Relaxed structures: Ni2MnGa

Biaxial strain was applied to Ni2MnGa in the (111) plane. Positive strain is tensile. The atoms and the rest of the lattice relaxed, so that the only stress is the imposed one.

Ni2MnGa (Fm-3m), +1.5% biaxial strain in the (111) plane, spin-polarized, relaxed in PBEsol:
{"group": "R-3m", "cell": {"a": 4.099, "c": 9.816}, "sites": [["Ga", "3a", 0, 0, 0], ["Mn", "3b", 0, 0, 0.5], ["Ni", "6c", 0, 0, 0.2497]]}

Ni2MnGa (Fm-3m), +3% biaxial strain in the (111) plane, spin-polarized, relaxed in PBEsol:
{"group": "R-3m", "cell": {"a": 4.16, "c": 9.752}, "sites": [["Ga", "3a", 0, 0, 0], ["Mn", "3b", 0, 0, 0.5], ["Ni", "6c", 0, 0, 0.2494]]}

Ni2MnGa (Fm-3m), +4.5% biaxial strain in the (111) plane, spin-polarized, relaxed in PBEsol:
{"group": "R-3m", "cell": {"a": 4.22, "c": 9.696}, "sites": [["Ga", "3a", 0, 0, 0], ["Mn", "3b", 0, 0, 0.5], ["Ni", "6c", 0, 0, 0.249]]}

Ni2MnGa (Fm-3m), +4.5% biaxial strain in the (111) plane, other dimensions held, spin-polarized, relaxed in PBEsol:
{"group": "R-3m", "cell": {"a": 4.22, "c": 9.892}, "sites": [["Ga", "3a", 0, 0, 0], ["Mn", "3b", 0, 0, 0.5], ["Ni", "6c", 0, 0, 0.2491]]}
